Relaxed structures: Sr2Pd6BSi

In Sr2Pd6BSi, one Sr atom in 8 was replaced by Ba or La. All runs used one cell of 40 atoms, in which the atoms and the lattice relaxed.

Sr2Pd6BSi (R-3m), relaxed in r2SCAN (our DFT code):
{"group": "R-3m", "cell": {"a": 5.919, "c": 17.888}, "sites": [["B", "3b", 0, 0, 0.5], ["Pd", "18h", 0.0215, 0.5108, 0.7724], ["Si", "3a", 0, 0, 0], ["Sr", "6c", 0, 0, 0.2786]]}

Sr2Pd6BSi (R-3m), relaxed in PBEsol (our DFT code):
{"group": "R-3m", "cell": {"a": 5.867, "c": 17.774}, "sites": [["B", "3b", 0, 0, 0.5], ["Pd", "18h", 0.0213, 0.5106, 0.7724], ["Si", "3a", 0, 0, 0], ["Sr", "6c", 0, 0, 0.2785]]}

Sr2Pd6BSi (R-3m), relaxed in SOGGA (VASP):
{"group": "R-3m", "cell": {"a": 5.85, "c": 17.72}, "sites": [["B", "3b", 0, 0, 0.5], ["Pd", "18h", 0.0219, 0.5109, 0.7727], ["Si", "3a", 0, 0, 0], ["Sr", "6c", 0, 0, 0.279]]}

Sr2Pd6BSi (R-3m), relaxed in HSE06 (our DFT code):
{"group": "R-3m", "cell": {"a": 5.925, "c": 17.852}, "sites": [["B", "3b", 0, 0, 0.5], ["Pd", "18h", 0.019, 0.5095, 0.7714], ["Si", "3a", 0, 0, 0], ["Sr", "6c", 0, 0, 0.2763]]}

Ba substituting for Sr in Sr2Pd6BSi (R-3m), 1 in 8, relaxed in r2SCAN (our DFT code):
{"group": "R3m", "cell": {"a": 11.881, "c": 17.88}, "sites": [["B", "3a", 0, 0, 0.494], ["B", "9b", 0.1669, 0.3338, 0.8352], ["Ba", "3a", 0, 0, 0.2796], ["Pd", "9b", 0.0779, 0.1558, 0.8953], ["Pd", "9b", 0.0921, 0.1841, 0.4399], ["Pd", "9b", 0.1567, 0.0784, 0.1061], ["Pd", "9b", 0.1732, 0.0866, 0.5596], ["Pd", "18c", 0.0135, 0.2609, 0.2268], ["Pd", "18c", 0.0895, 0.4143, 0.4389], ["Si", "3a", 0, 0, 0.0008], ["Si", "9b", 0.17, 0.3399, 0.333], ["Sr", "3a", 0, 0, 0.7207], ["Sr", "9b", 0.0001, 0.5, 0.2791], ["Sr", "9b", 0.0007, 0.5003, 0.7222]]}

Ba substituting for Sr in Sr2Pd6BSi (R-3m), 1 in 8, relaxed in PBEsol (our DFT code):
{"group": "R3m", "cell": {"a": 11.764, "c": 17.789}, "sites": [["B", "3a", 0, 0, 0.4956], ["B", "9b", 0.1668, 0.3336, 0.8346], ["Ba", "3a", 0, 0, 0.2796], ["Pd", "9b", 0.078, 0.156, 0.895], ["Pd", "9b", 0.0913, 0.1827, 0.44], ["Pd", "9b", 0.1567, 0.0784, 0.1059], ["Pd", "9b", 0.1741, 0.087, 0.56], ["Pd", "18c", 0.0127, 0.2596, 0.2269], ["Pd", "18c", 0.0893, 0.4137, 0.4388], ["Si", "3a", 0, 0, 0.0006], ["Si", "9b", 0.1692, 0.3384, 0.3331], ["Sr", "3a", 0, 0, 0.7207], ["Sr", "9b", 0.0005, 0.5003, 0.7222], ["Sr", "9b", 0.1667, 0.3334, 0.6122]]}

Ba substituting for Sr in Sr2Pd6BSi (R-3m), 1 in 8, relaxed in SOGGA (VASP):
{"group": "R3m", "cell": {"a": 11.728, "c": 17.731}, "sites": [["B", "3a", 0, 0, 0.4958], ["B", "9b", 0.1668, 0.3336, 0.8346], ["Ba", "3a", 0, 0, 0.2798], ["Pd", "9b", 0.0778, 0.1557, 0.8947], ["Pd", "9b", 0.0914, 0.1828, 0.4403], ["Pd", "9b", 0.1564, 0.0782, 0.1062], ["Pd", "9b", 0.1744, 0.0872, 0.5599], ["Pd", "18c", 0.0129, 0.2595, 0.2267], ["Pd", "18c", 0.0894, 0.4135, 0.4392], ["Si", "3a", 0, 0, 0.0006], ["Si", "9b", 0.1691, 0.3382, 0.3331], ["Sr", "3a", 0, 0, 0.7203], ["Sr", "9b", 0, 0.5, 0.2793], ["Sr", "9b", 0.0004, 0.5002, 0.7215]]}

Ba substituting for Sr in Sr2Pd6BSi (R-3m), 1 in 8, relaxed in HSE06 (our DFT code):
{"group": "R3m", "cell": {"a": 11.882, "c": 17.876}, "sites": [["B", "3a", 0, 0, 0.4979], ["B", "9b", 0.0004, 0.5002, 0.5006], ["Ba", "3a", 0, 0, 0.2769], ["Pd", "9b", 0.0786, 0.1573, 0.8957], ["Pd", "9b", 0.0899, 0.1799, 0.4392], ["Pd", "9b", 0.1581, 0.0791, 0.1044], ["Pd", "9b", 0.1743, 0.0872, 0.5613], ["Pd", "18c", 0.0107, 0.2585, 0.2279], ["Pd", "18c", 0.0884, 0.4132, 0.4379], ["Si", "3a", 0, 0, 0.0003], ["Si", "9b", 0.1686, 0.3373, 0.3332], ["Sr", "3a", 0, 0, 0.7235], ["Sr", "9b", 0, 0.5, 0.2767], ["Sr", "9b", 0.0005, 0.5003, 0.7243]]}

La substituting for Sr in Sr2Pd6BSi (R-3m), 1 in 8, relaxed in r2SCAN (our DFT code):
{"group": "R3m", "cell": {"a": 11.814, "c": 17.953}, "sites": [["B", "3a", 0, 0, 0.507], ["B", "9b", 0.0021, 0.501, 0.4974], ["La", "3a", 0, 0, 0.2763], ["Pd", "9b", 0.0782, 0.1563, 0.8936], ["Pd", "9b", 0.0857, 0.1715, 0.4391], ["Pd", "9b", 0.1561, 0.0781, 0.1045], ["Pd", "9b", 0.1827, 0.0914, 0.5617], ["Pd", "18c", 0.0071, 0.2492, 0.2284], ["Pd", "18c", 0.0878, 0.4085, 0.439], ["Si", "3a", 0, 0, 0.9992], ["Si", "9b", 0.005, 0.5025, 0.0005], ["Sr", "3a", 0, 0, 0.7219], ["Sr", "9b", 0.0004, 0.5002, 0.722], ["Sr", "9b", 0.1667, 0.3334, 0.6116]]}

La substituting for Sr in Sr2Pd6BSi (R-3m), 1 in 8, relaxed in PBEsol (our DFT code):
{"group": "R3m", "cell": {"a": 11.708, "c": 17.842}, "sites": [["B", "3a", 0, 0, 0.5061], ["B", "9b", 0.0018, 0.5009, 0.4977], ["La", "3a", 0, 0, 0.2758], ["Pd", "9b", 0.0782, 0.1564, 0.8937], ["Pd", "9b", 0.0858, 0.1717, 0.4388], ["Pd", "9b", 0.1561, 0.0781, 0.1047], ["Pd", "9b", 0.182, 0.091, 0.5616], ["Pd", "18c", 0.0074, 0.2497, 0.2284], ["Pd", "18c", 0.0877, 0.4085, 0.4392], ["Si", "3a", 0, 0, 0.9992], ["Si", "9b", 0.0044, 0.5022, 0.0005], ["Sr", "3a", 0, 0, 0.7221], ["Sr", "9b", 0.0001, 0.5, 0.2783], ["Sr", "9b", 0.0004, 0.5002, 0.7218]]}

La substituting for Sr in Sr2Pd6BSi (R-3m), 1 in 8, relaxed in SOGGA (VASP):
{"group": "R3m", "cell": {"a": 11.676, "c": 17.777}, "sites": [["B", "3a", 0, 0, 0.5068], ["B", "9b", 0.0017, 0.5009, 0.4975], ["La", "3a", 0, 0, 0.2761], ["Pd", "9b", 0.0781, 0.1561, 0.8933], ["Pd", "9b", 0.0857, 0.1714, 0.4391], ["Pd", "9b", 0.1558, 0.0779, 0.1049], ["Pd", "9b", 0.1829, 0.0914, 0.5614], ["Pd", "18c", 0.0075, 0.2495, 0.2282], ["Pd", "18c", 0.0877, 0.4079, 0.4395], ["Si", "3a", 0, 0, 0.9991], ["Si", "9b", 0.005, 0.5025, 0.0005], ["Sr", "3a", 0, 0, 0.7217], ["Sr", "9b", 0.0001, 0.5001, 0.2788], ["Sr", "9b", 0.0004, 0.5002, 0.7212]]}

La substituting for Sr in Sr2Pd6BSi (R-3m), 1 in 8, relaxed in HSE06 (our DFT code):
{"group": "R3m", "cell": {"a": 11.819, "c": 17.939}, "sites": [["B", "3a", 0, 0, 0.5041], ["B", "9b", 0.0018, 0.5009, 0.4983], ["La", "3a", 0, 0, 0.2723], ["Pd", "9b", 0.0788, 0.1576, 0.8951], ["Pd", "9b", 0.0859, 0.1718, 0.4377], ["Pd", "9b", 0.1575, 0.0787, 0.1041], ["Pd", "9b", 0.1793, 0.0896, 0.5626], ["Pd", "18c", 0.0066, 0.2496, 0.2295], ["Pd", "18c", 0.0875, 0.4103, 0.4379], ["Si", "3a", 0, 0, 0.9997], ["Si", "9b", 0.0037, 0.5019, 0.0004], ["Sr", "3a", 0, 0, 0.724], ["Sr", "9b", 0, 0.5, 0.2761], ["Sr", "9b", 0.0002, 0.5001, 0.7243]]}
